Relaxed structures: Tl3SeO4F

A uniaxial stress strained Tl3SeO4F along [001]. Positive strain is tensile. Indices refer to the conventional cell of the ordered crystal (I4/mcm). The atoms and the rest of the lattice relaxed, so that the only stress is the imposed one.

Tl3SeO4F (I4/mcm), unstable to distortion according to a learned potential, relaxed in PBEsol (VASP):
{"group": "I4/mcm", "cell": {"a": 7.48, "c": 11.782}, "sites": [["F", "4c", 0, 0, 0], ["O", "16l", 0.1286, 0.3714, 0.3328], ["Se", "4b", 0, 0.5, 0.25], ["Tl", "4a", 0, 0, 0.25], ["Tl", "8h", 0.194, 0.306, 0]]}

Tl3SeO4F (I4/mcm), -1.2% uniaxial strain along [001], relaxed in r2SCAN (VASP):
{"group": "I4/mcm", "cell": {"a": 7.585, "c": 11.691}, "sites": [["F", "4c", 0, 0, 0], ["O", "16l", 0.1262, 0.3738, 0.3323], ["Se", "4b", 0, 0.5, 0.25], ["Tl", "4a", 0, 0, 0.25], ["Tl", "8h", 0.1964, 0.3036, 0]]}

Tl3SeO4F (I4/mcm), -1.2% uniaxial strain along [001], relaxed in PBEsol (VASP):
{"group": "I4/mcm", "cell": {"a": 7.518, "c": 11.638}, "sites": [["F", "4c", 0, 0, 0], ["O", "16l", 0.1282, 0.3718, 0.3335], ["Se", "4b", 0, 0.5, 0.25], ["Tl", "4a", 0, 0, 0.25], ["Tl", "8h", 0.1946, 0.3054, 0]]}

Tl3SeO4F (I4/mcm), +1.2% uniaxial strain along [001], relaxed in r2SCAN (VASP):
{"group": "I4/mcm", "cell": {"a": 7.511, "c": 11.975}, "sites": [["F", "4c", 0, 0, 0], ["O", "16l", 0.127, 0.373, 0.331], ["Se", "4b", 0, 0.5, 0.25], ["Tl", "4a", 0, 0, 0.25], ["Tl", "8h", 0.195, 0.305, 0]]}

Tl3SeO4F (I4/mcm), +1.2% uniaxial strain along [001], relaxed in PBEsol (VASP):
{"group": "I4/mcm", "cell": {"a": 7.445, "c": 11.921}, "sites": [["F", "4c", 0, 0, 0], ["O", "16l", 0.129, 0.371, 0.3322], ["Se", "4b", 0, 0.5, 0.25], ["Tl", "4a", 0, 0, 0.25], ["Tl", "8h", 0.1933, 0.3067, 0]]}

Tl3SeO4F (I4/mcm), +2.4% uniaxial strain along [001], relaxed in r2SCAN (VASP):
{"group": "I4/mcm", "cell": {"a": 7.477, "c": 12.117}, "sites": [["F", "4c", 0, 0, 0], ["O", "16l", 0.1274, 0.3726, 0.3303], ["Se", "4b", 0, 0.5, 0.25], ["Tl", "4a", 0, 0, 0.25], ["Tl", "8h", 0.1942, 0.3058, 0]]}

Tl3SeO4F (I4/mcm), +2.4% uniaxial strain along [001], relaxed in PBEsol (VASP):
{"group": "I4/mcm", "cell": {"a": 7.411, "c": 12.062}, "sites": [["F", "4c", 0, 0, 0], ["O", "16l", 0.1294, 0.3706, 0.3315], ["Se", "4b", 0, 0.5, 0.25], ["Tl", "4a", 0, 0, 0.25], ["Tl", "8h", 0.1926, 0.3074, 0]]}

Tl3SeO4F (I4/mcm), +2.4% uniaxial strain along [001], other dimensions held, relaxed in r2SCAN (VASP):
{"group": "I4/mcm", "cell": {"a": 7.547, "c": 12.117}, "sites": [["F", "4c", 0, 0, 0], ["O", "16l", 0.1264, 0.3736, 0.3302], ["Se", "4b", 0, 0.5, 0.25], ["Tl", "4a", 0, 0, 0.25], ["Tl", "8h", 0.197, 0.303, 0]]}

Tl3SeO4F (I4/mcm), +2.4% uniaxial strain along [001], other dimensions held, relaxed in PBEsol (VASP):
{"group": "I4/mcm", "cell": {"a": 7.48, "c": 12.062}, "sites": [["F", "4c", 0, 0, 0], ["O", "16l", 0.1283, 0.3717, 0.3314], ["Se", "4b", 0, 0.5, 0.25], ["Tl", "4a", 0, 0, 0.25], ["Tl", "8h", 0.1953, 0.3047, 0]]}
